Orthorhombic SmRe3FeGe2 from first principles

The starting structure is that of NdRe4Si2 (Pnnm), with Nd replaced by Sm, the Re on one of its sites replaced by Fe, and Si replaced by Ge.

VASP relaxed the atoms and the lattice in PBE, with PBE PAW potentials (Fe_pv, Ge_d, Sm_3, Re), a 520 eV cutoff, Gaussian smearing of 0.1 eV and 4×2×7 k-points along the computed cell's own vectors. The spins are collinear and spin–orbit coupling is left out, so no moment has an orbital part. An atom's moment is the part within a sphere round it, so the atoms' moments needn't add up to the cell's. In a test, such moments on V to Ni lay typically 0.2 to 0.4 μB from measured ordered moments. In a test, a search of spin orders like the one below ended with antiparallel spins for three in four known antiferromagnets, and with parallel ones for seven in eight ferromagnets.

Computing times, on virtual CPUs of a shared Intel Xeon server
Method | k-points | Work | Runs | Total CPU time
PBE (VASP) | 4×2×7 | 1 cell of 28 atoms, relaxed | 5 | 18 h
A total includes any relaxation, mostly from another method's geometry, and further runs for band edges, spin states, other properties or references, whose cells and meshes can differ.

The 4f electrons of Sm are frozen in the core, as in Sm³⁺, so no computed moment includes theirs. By Hund's rules the free ion has 0.71 μB, from spin and orbit together, and a crystal's field can lower that. The PBE formation energy is against the pure elements, each relaxed by the same method, and has no fitted corrections. In a test on known compounds, such values lay typically 0.05 eV per atom from measured enthalpies, and over 0.18 in one case of ten. It doesn't show whether the crystal is stable against other compounds.

The crystal is orthorhombic, Pnnm (No. 58), with a = 7.432 Å, b = 15.497 Å, c = 4.086 Å. These and the sites are of the conventional cell, and the computed one has 28 atoms.

Element | Site | Position | Spin moment in PBE, without the 4f electrons of Sm (μB)
Fe | 4g | 0.0157, 0.7961, 0 | 1.29
Ge | 4g | 0.1619, 0.5232, 0 | 0.00
Ge | 4g | 0.2956, 0.2679, 0 | −0.02
Sm | 4g | 0.5829, 0.1232, 0 | −0.01
Re | 4g | 0.1302, 0.0558, 0 | −0.09
Re | 4g | 0.2809, 0.6761, 0 | −0.10
Re | 4g | 0.4320, 0.4187, 0 | −0.12

Property | Method and value
Net spin moment of the 28-atom cell, without the 4f electrons of Sm | PBE gives 3.54 μB
Formation energy | PBE gives −0.234 eV/atom
Volume | PBE gives 16.80 Å³ per atom

In PBE the state given has parallel spins, and no gap or one of under 0.1 eV. Its spins started with sizes of 3 μB on Fe. The crystal was first relaxed from a start with parallel spins, and two other patterns of signs were then tried at that geometry. The first state is the one given. The nearest other had antiparallel spins that cancel, and lay 2 meV per atom of Fe above it. So small a difference leaves the true order open. The relaxation kept the symmetry of the atoms and their starting spins. Any distortions of under 0.02 Å were then averaged out.